Relaxed structures: MnFe2Si

Biaxial strain was applied to MnFe2Si in the (001) plane. Positive strain is tensile. The atoms and the rest of the lattice relaxed, so that the only stress is the imposed one.

MnFe2Si (Fm-3m), spin-polarized, relaxed in PBEsol (GPAW):
{"group": "Fm-3m", "cell": {"a": 5.543}, "sites": [["Fe", "8c", 0.25, 0.25, 0.25], ["Mn", "4a", 0, 0, 0], ["Si", "4b", 0, 0, 0.5]]}

MnFe2Si (Fm-3m), spin-polarized, relaxed in MS-B86bl (VASP):
{"group": "Fm-3m", "cell": {"a": 5.547}, "sites": [["Fe", "8c", 0.25, 0.25, 0.25], ["Mn", "4a", 0, 0, 0], ["Si", "4b", 0, 0, 0.5]]}

MnFe2Si (Fm-3m), -1.5% biaxial strain in the (001) plane, spin-polarized, relaxed in PBEsol (GPAW):
{"group": "I4/mmm", "cell": {"a": 3.861, "c": 5.692}, "sites": [["Fe", "4d", 0, 0.5, 0.25], ["Mn", "2a", 0, 0, 0], ["Si", "2b", 0, 0, 0.5]]}

MnFe2Si (Fm-3m), -1.5% biaxial strain in the (001) plane, spin-polarized, relaxed in LDA (our DFT code):
{"group": "I4/mmm", "cell": {"a": 3.808, "c": 5.61}, "sites": [["Fe", "4d", 0, 0.5, 0.25], ["Mn", "2a", 0, 0, 0], ["Si", "2b", 0, 0, 0.5]]}

MnFe2Si (Fm-3m), -1.5% biaxial strain in the (001) plane, spin-polarized, relaxed in r2SCAN (our DFT code):
{"group": "I4/mmm", "cell": {"a": 3.864, "c": 5.695}, "sites": [["Fe", "4d", 0, 0.5, 0.25], ["Mn", "2a", 0, 0, 0], ["Si", "2b", 0, 0, 0.5]]}

MnFe2Si (Fm-3m), -1.5% biaxial strain in the (001) plane, spin-polarized, relaxed in MS-B86bl (VASP):
{"group": "I4/mmm", "cell": {"a": 3.863, "c": 5.723}, "sites": [["Fe", "4d", 0, 0.5, 0.25], ["Mn", "2a", 0, 0, 0], ["Si", "2b", 0, 0, 0.5]]}

MnFe2Si (Fm-3m), +1.5% biaxial strain in the (001) plane, spin-polarized, relaxed in PBEsol (GPAW):
{"group": "I4/mmm", "cell": {"a": 3.978, "c": 5.409}, "sites": [["Fe", "4d", 0, 0.5, 0.25], ["Mn", "2a", 0, 0, 0], ["Si", "2b", 0, 0, 0.5]]}

MnFe2Si (Fm-3m), +1.5% biaxial strain in the (001) plane, spin-polarized, relaxed in LDA (our DFT code):
{"group": "I4/mmm", "cell": {"a": 3.924, "c": 5.341}, "sites": [["Fe", "4d", 0, 0.5, 0.25], ["Mn", "2a", 0, 0, 0], ["Si", "2b", 0, 0, 0.5]]}

MnFe2Si (Fm-3m), +1.5% biaxial strain in the (001) plane, spin-polarized, relaxed in r2SCAN (our DFT code) (doubtful):
{"group": "I4/mmm", "cell": {"a": 3.982, "c": 5.543}, "sites": [["Fe", "4d", 0, 0.5, 0.25], ["Mn", "2a", 0, 0, 0], ["Si", "2b", 0, 0, 0.5]]}

MnFe2Si (Fm-3m), +1.5% biaxial strain in the (001) plane, spin-polarized, relaxed in MS-B86bl (VASP):
{"group": "I4/mmm", "cell": {"a": 3.981, "c": 5.401}, "sites": [["Fe", "4d", 0, 0.5, 0.25], ["Mn", "2a", 0, 0, 0], ["Si", "2b", 0, 0, 0.5]]}

MnFe2Si (Fm-3m), +3% biaxial strain in the (001) plane, spin-polarized, relaxed in PBEsol (GPAW):
{"group": "I4/mmm", "cell": {"a": 4.037, "c": 5.326}, "sites": [["Fe", "4d", 0, 0.5, 0.25], ["Mn", "2a", 0, 0, 0], ["Si", "2b", 0, 0, 0.5]]}

MnFe2Si (Fm-3m), +3% biaxial strain in the (001) plane, spin-polarized, relaxed in LDA (our DFT code):
{"group": "I4/mmm", "cell": {"a": 3.982, "c": 5.256}, "sites": [["Fe", "4d", 0, 0.5, 0.25], ["Mn", "2a", 0, 0, 0], ["Si", "2b", 0, 0, 0.5]]}

MnFe2Si (Fm-3m), +3% biaxial strain in the (001) plane, spin-polarized, relaxed in r2SCAN (our DFT code) (doubtful):
{"group": "I4/mmm", "cell": {"a": 4.041, "c": 5.4}, "sites": [["Fe", "4d", 0, 0.5, 0.25], ["Mn", "2a", 0, 0, 0], ["Si", "2b", 0, 0, 0.5]]}

MnFe2Si (Fm-3m), +3% biaxial strain in the (001) plane, spin-polarized, relaxed in MS-B86bl (VASP):
{"group": "I4/mmm", "cell": {"a": 4.04, "c": 5.342}, "sites": [["Fe", "4d", 0, 0.5, 0.25], ["Mn", "2a", 0, 0, 0], ["Si", "2b", 0, 0, 0.5]]}

MnFe2Si (Fm-3m), +3% biaxial strain in the (001) plane, other dimensions held, spin-polarized, relaxed in PBEsol (GPAW):
{"group": "I4/mmm", "cell": {"a": 4.037, "c": 5.543}, "sites": [["Fe", "4d", 0, 0.5, 0.25], ["Mn", "2a", 0, 0, 0], ["Si", "2b", 0, 0, 0.5]]}

MnFe2Si (Fm-3m), +3% biaxial strain in the (001) plane, other dimensions held, spin-polarized, relaxed in LDA (our DFT code):
{"group": "I4/mmm", "cell": {"a": 3.982, "c": 5.468}, "sites": [["Fe", "4d", 0, 0.5, 0.25], ["Mn", "2a", 0, 0, 0], ["Si", "2b", 0, 0, 0.5]]}

MnFe2Si (Fm-3m), +3% biaxial strain in the (001) plane, other dimensions held, spin-polarized, relaxed in r2SCAN (our DFT code) (doubtful):
{"group": "I4/mmm", "cell": {"a": 4.041, "c": 5.548}, "sites": [["Fe", "4d", 0, 0.5, 0.25], ["Mn", "2a", 0, 0, 0], ["Si", "2b", 0, 0, 0.5]]}

MnFe2Si (Fm-3m), +3% biaxial strain in the (001) plane, other dimensions held, spin-polarized, relaxed in MS-B86bl (VASP):
{"group": "I4/mmm", "cell": {"a": 4.04, "c": 5.547}, "sites": [["Fe", "4d", 0, 0.5, 0.25], ["Mn", "2a", 0, 0, 0], ["Si", "2b", 0, 0, 0.5]]}
